Na2IrBr6 (Fm-3m)

Na2IrBr6 was built from K2IrBr6 (Fm-3m) by replacing K by Na.

The geometry is from r2SCAN (our DFT code, 500 eV cutoff) under symmetry constraints. Values from PBEsol (our DFT code) and the machine-learned potential PET-OMat-S follow a separate relaxation.

Computing times, on virtual CPUs of a shared Intel Xeon server
Method | k-points | One run
r2SCAN (our DFT code) | 5×5×5 | 44 s on 1 CPU
r2SCAN (GPAW) | 5×5×5 | not given
PBEsol (our DFT code) | 5×5×5 | 25 s on 1 CPU
rMGGAC (VASP) | 5×5×5 | not given
HSE06 (our DFT code) | 5×5×5 | 2.2 min on 4 CPUs
HSE12s (our DFT code) | 5×5×5 | 2.1 min on 4 CPUs
PET-OMat-S | n/a | under 1 s on 1 CPU
One run is the wall time to compute the 9-atom cell from scratch, at fixed geometry with those k-points, plus any analysis of its bands, orbitals and charges, which differs between methods.

A machine-learned potential finds that this structure, once disturbed, distorts and gains at least 70 meV per atom. The formation energy's elemental references include the Br2 molecule. The density of states is a broadened average over interpolated bands, and can be 20% or more from the value at the Fermi level itself.

The crystal is cubic (Fm-3m). Its primitive cell in JSON:
{"lattice_angstrom": [[0.0, 5.0645, 5.0645], [5.0645, 0.0, 5.0645], [5.0645, 5.0645, 0.0]], "species": ["Na", "Na", "Br", "Br", "Br", "Br", "Br", "Br", "Ir"], "fractional": [[0.25, 0.25, 0.25], [0.75, 0.75, 0.75], [0.7563, 0.2437, 0.2437], [0.2437, 0.7563, 0.7563], [0.2437, 0.7563, 0.2437], [0.7563, 0.2437, 0.7563], [0.2437, 0.2437, 0.7563], [0.7563, 0.7563, 0.2437], [0.0, 0.0, 0.0]]}

Property | r2SCAN | PBEsol | PET-OMat-S
Formation energy (eV/atom) | −1.003 | −0.895 | −0.888
Volume per atom (Å³) | 28.87 | 27.69 | 29.86
Density of states at E_F (states/eV per atom) | 0.79 | 0.74 | n/a
Highest phonon at Γ (cm⁻¹) | n/a | 241 | 225

It has no band gap in r2SCAN, and the states at the Fermi level are mainly Br p and Ir d. It has none in HSE06 or HSE12s either.

At 0 K, PBEsol finds it unstable, with imaginary vibration at the zone centre (down to 56i cm⁻¹).